Relaxed structures: Ta2Nb3CN4

In Ta2Nb3CN4, every Nb atom was replaced by V, Cr, Zr or W. Each began in the structure of Ta2Nb3CN4, and the atoms and the lattice relaxed within its symmetry.

Ta2Cr3CN4 (Amm2), held on the lattice of Ta2Nb3CN4, spin-polarized, relaxed in PBEsol:
{"group": "Amm2", "cell": {"a": 2.857, "b": 2.95, "c": 25.525}, "sites": [["C", "2a", 0, 0, 0.1403], ["Cr", "2b", 0.5, 0, 0.2649], ["Cr", "2b", 0.5, 0, 0.6728], ["Cr", "2b", 0.5, 0, 0.8545], ["N", "2a", 0, 0, 0.3267], ["N", "2a", 0, 0, 0.5355], ["N", "2a", 0, 0, 0.7331], ["N", "2a", 0, 0, 0.9354], ["Ta", "2b", 0.5, 0, 0.0716], ["Ta", "2b", 0.5, 0, 0.4651]]}
